Crystal record: LiAu2F6 (P321)

LiAu2F6 was modelled from LiAg2F6 (P321) by replacing Ag by Au.

Structure relaxed by r2SCAN in the program VASP. Relaxed separately: PBEsol (Quantum ESPRESSO) and the machine-learned potential SevenNet-0.

Computing times, on virtual CPUs of a shared Intel Xeon server
Method | k-points | One run
r2SCAN (VASP) | 7×7×6 | not given
PBEsol (Quantum ESPRESSO) | 7×7×6 | 2.1 min on 2 CPUs
r2SCAN+D3(BJ) (VASP) | 7×7×6 | not given
SevenNet-0 | n/a | under 1 s on 1 CPU
One run is the wall time to compute the 9-atom cell from scratch, at fixed geometry with those k-points, plus any analysis of its bands, orbitals and charges, which differs between methods.

A machine-learned potential finds that this structure, once disturbed, distorts and gains at least 89 meV per atom. The density of states is a broadened average over interpolated bands, and can be 20% or more from the value at the Fermi level itself.

The crystal is trigonal (P321). Its primitive cell in POSCAR format:
LiAu2F6
1.0
5.4753 0 0
-2.7377 4.7418 0
0 0 4.9435
Li F Au
1 6 2
Direct
0 0 0
0 0.6653 0
0 0.3752 0.5
0.3752 0 0.5
0.6653 0 0
0.3347 0.3347 0
0.6248 0.6248 0.5
0.6667 0.3333 0.7498
0.3333 0.6667 0.2502

Method | Formation energy (eV/atom) | Volume per atom (Å³) | Density of states at E_F (states/eV per atom)
r2SCAN | −1.426 | 14.26 | 0.37
PBEsol | −1.267 | 14.27 | 0.38
SevenNet-0 | −1.284 | 14.87 | n/a

It has no band gap in r2SCAN, and the states at the Fermi level are mainly Au d and F p.

At 0 K, SevenNet-0 finds it unstable, with imaginary vibration at the zone centre (down to 168i cm⁻¹).